Crystal record: HfTaW4C4 (P2/m)

HfTaW4C4 was derived from HfW2C2 (R-3m; itself made from Ta2VC2 by substitution) by replacing 50% of the Hf by Ta in an ordered pattern.

Method
PBEsol: plane-wave DFT, gave the structure
HSE06: hybrid DFT, relaxed for itself
PET-OMat-S: machine-learned potential, relaxed for itself
HISS: hybrid DFT, relaxed for itself

Computing times, on virtual CPUs of a shared Intel Xeon server
Method | k-points | One run
PBEsol | 10×6×4 | 94 s on 1 CPU
r2SCAN | 10×6×4 | 97 s on 1 CPU
HISS | 10×6×4 | 3.6 min on 8 CPUs
HSE06 | 10×6×4 | 3.8 min on 8 CPUs
PET-OMat-S | n/a | under 1 s on 1 CPU
One run is the wall time to compute the 10-atom cell from scratch, at fixed geometry with those k-points, plus any analysis of its bands, orbitals and charges, which differs between methods.

The formation energy's elemental references include diamond-cubic C. HSE06 tends to make a metal's bands too wide and its moments too large, so a GGA is often nearer to measurement. HISS tends to make a metal's bands too wide and its moments too large, so a GGA is often nearer to measurement. HISS is a doubly range-separated hybrid on PBE, with exact exchange only at middle range. The density of states is a broadened average over interpolated bands, and can be 20% or more from the value at the Fermi level itself.

Structure
The crystal is monoclinic (P2/m). Its primitive cell in POSCAR format:
HfTaW4C4
1.0
3.0501 0 0
0 -5.2931 0.0069
0 1.774 -7.3972
C Ta Hf W
4 1 1 4
Direct
0.5 0.1012 0.8158
0 0.6079 0.8128
0.5 0.8988 0.1842
0 0.3921 0.1872
0 0 0
0.5 0.5 0
0 0.7834 0.3431
0.5 0.2812 0.3463
0 0.2166 0.6569
0.5 0.7188 0.6537

Stability
At 0 K, PBEsol finds no imaginary vibration at the zone centre.

Properties
Property | PBEsol | HSE06 | PET-OMat-S | HISS
Formation energy (eV/atom) | −0.366 | −0.334 | −0.334 | n/a
Volume per atom (Å³) | 11.94 | 11.99 | 12.31 | 11.87
Bulk modulus (GPa) | 327 | n/a | 293 | n/a
Density of states within 0.4 eV of E_F (states/eV per atom) | 0.42 | 0.34 | n/a | 0.31
Shear modulus (GPa) | 161 | n/a | 102 | n/a
Debye temperature from elasticity (K) | 463 | n/a | 373 | n/a

It has no band gap in PBEsol, and the states at the Fermi level are mainly W d. It has none in HISS or HSE06 either.